Triclinic Co2NiIr2Al5 from first principles

Co2NiIr2Al5 was built from Co2Ni3Al5 (C2/m; itself made from NiAl by substitution) by replacing 66.7% of the Ni by Ir in an ordered pattern, then rearranging the Ir and Ni atoms into a pattern of space group P-1.

Method
r2SCAN: meta-GGA DFT (our DFT code), gave the structure
HSE06: hybrid DFT (our DFT code), at the r2SCAN geometry
MACE-MPA-0: machine-learned potential, relaxed for itself

Computing times, on virtual CPUs of a shared AMD EPYC server
Method | k-points | One run
r2SCAN (our DFT code) | 5×5×5 | 2.2 min on 2 CPUs
r2SCAN (VASP) | 5×5×5 | not given
HSEsol (our DFT code) | 5×5×5 | 3.1 min on 8 CPUs
HSE06 (our DFT code) | 5×5×5 | 2.5 min on 8 CPUs
MACE-MPA-0 | n/a | under 1 s on 1 CPU
PBEsol+DMFT (w2dynamics) | 6×6×6 | not given
One run is the wall time to compute the 20-atom cell from scratch, at fixed geometry with those k-points, plus any analysis of its bands, orbitals and charges, which differs between methods. DMFT's k-points and times are for primitive cells, which can have fewer atoms, and one run covers its bands and all the iterations of its loop.

The properties listed below are for a state with no moment on Co or Ni. HSE06 tends to make a metal's bands too wide and its moments too large, so a GGA is often nearer to measurement. The density of states is a broadened average over interpolated bands, and can be 20% or more from the value at the Fermi level itself. A review of the runs doubts the formation energy and density of states from r2SCAN (our DFT code), HSEsol (our DFT code) and HSE06 (our DFT code), as a missing or small moment may come from starting with too little spin, or none.

Structure
data_Co2NiIr2Al5
_symmetry_space_group_name_H-M 'P-1'
_symmetry_Int_Tables_number 2
_cell_length_a 6.471
_cell_length_b 6.523
_cell_length_c 6.539
_cell_angle_alpha 66.3
_cell_angle_beta 78.29
_cell_angle_gamma 89.28
loop_
_atom_site_label
_atom_site_fract_x
_atom_site_fract_y
_atom_site_fract_z
Al1 0.607 0.1932 0.0054
Al2 0.0992 0.2045 0.5048
Al3 0.8119 0.5956 0.0049
Al4 0.2927 0.5979 0.5055
Al5 0.5 0 0.5
Al6 0 0 0
Co1 0.351 0.2037 0.7488
Co2 0.849 0.1938 0.2564
Ir1 0.2479 0.0028 0.2484
Ir2 0.4508 0.4041 0.2507
Ni1 0.0537 0.6051 0.2419

Properties
Method | Formation energy (eV/atom) | Volume per atom (Å³) | Bulk modulus (GPa) | Density of states within 0.4 eV of E_F (states/eV per atom)
r2SCAN | −0.749 | 12.34 | n/a | 0.40
HSE06 | n/a | n/a | n/a | 0.27
MACE-MPA-0 | −0.744 | 12.67 | 203 | n/a

It has no band gap in r2SCAN. It has none in HSEsol or HSE06 either. Dynamical mean-field theory (PBEsol+DMFT in w2dynamics; U = 7.3 eV and J = 0.88 eV on Co d; U = 8.5 eV and J = 0.93 eV on Ni d) describes the paramagnet at 600 K. Such results depend on U and J. The paramagnet is a Fermi liquid. It has a mass enhancement of 1.3 and no large unscreened d moment.

Stability
At 0 K, MACE-MPA-0 finds no imaginary vibration at the zone centre. In r2SCAN another ordering, of space group P-1, lies 23 meV/atom lower.